Relaxed structures: KCrAs2O7

Biaxial strain was applied to KCrAs2O7 in the (001) plane. Positive strain is tensile. Indices refer to the conventional cell of the ordered crystal (C2). The atoms and the rest of the lattice relaxed, so that the only stress is the imposed one.

KCrAs2O7 (C2), -1.5% biaxial strain in the (001) plane, spin-polarized, relaxed in PBEsol (VASP) (doubtful: the cells may differ in a second way, such as a distortion that only some of them made, so their differences needn't come from the stated change):
{"group": "C2", "cell": {"a": 7.475, "b": 8.255, "c": 7.336, "beta": 119.47}, "sites": [["As", "4c", 0.1606, 0.8357, 0.9296], ["Cr", "2a", 0, 0.4934, 0], ["K", "2b", 0, 0.1957, 0.5], ["O", "2a", 0, 0.9491, 0], ["O", "4c", 0.034, 0.66, 0.8253], ["O", "4c", 0.0934, 0.3276, 0.8652], ["O", "4c", 0.2065, 0.9655, 0.7756]]}

KCrAs2O7 (C2), -3% biaxial strain in the (001) plane, spin-polarized, relaxed in PBEsol (VASP) (doubtful: the cells may differ in a second way, such as a distortion that only some of them made, so their differences needn't come from the stated change):
{"group": "C2", "cell": {"a": 7.467, "b": 8.129, "c": 6.954, "beta": 114.0}, "sites": [["As", "4c", 0.2205, 0.1646, 0.0712], ["Cr", "2a", 0, 0.5102, 0], ["K", "2b", 0, 0.2933, 0.5], ["O", "2a", 0, 0.0481, 0], ["O", "4c", 0.0991, 0.5345, 0.7749], ["O", "4c", 0.1815, 0.3404, 0.1802], ["O", "4c", 0.2129, 0.677, 0.1364]]}

KCrAs2O7 (C2), -4.5% biaxial strain in the (001) plane, spin-polarized, relaxed in PBEsol (VASP) (doubtful: the cells may differ in a second way, such as a distortion that only some of them made, so their differences needn't come from the stated change):
{"group": "C2", "cell": {"a": 7.398, "b": 8.003, "c": 6.804, "beta": 110.73}, "sites": [["As", "4c", 0.2169, 0.1644, 0.0723], ["Cr", "2a", 0, 0.5114, 0], ["K", "2b", 0, 0.2891, 0.5], ["O", "2a", 0, 0.0446, 0], ["O", "4c", 0.1093, 0.534, 0.7731], ["O", "4c", 0.1715, 0.3413, 0.1836], ["O", "4c", 0.2068, 0.68, 0.1363]]}

KCrAs2O7 (C2), -4.5% biaxial strain in the (001) plane, other dimensions held, spin-polarized, relaxed in PBEsol (VASP):
{"group": "C2", "cell": {"a": 7.183, "b": 8.003, "c": 6.516, "beta": 108.15}, "sites": [["As", "4c", 0.1707, 0.837, 0.9177], ["Cr", "2a", 0, 0.4963, 0], ["K", "2b", 0, 0.1864, 0.5], ["O", "2a", 0, 0.9593, 0], ["O", "4c", 0.0619, 0.6583, 0.8072], ["O", "4c", 0.1215, 0.3231, 0.8676], ["O", "4c", 0.2492, 0.9684, 0.7566]]}
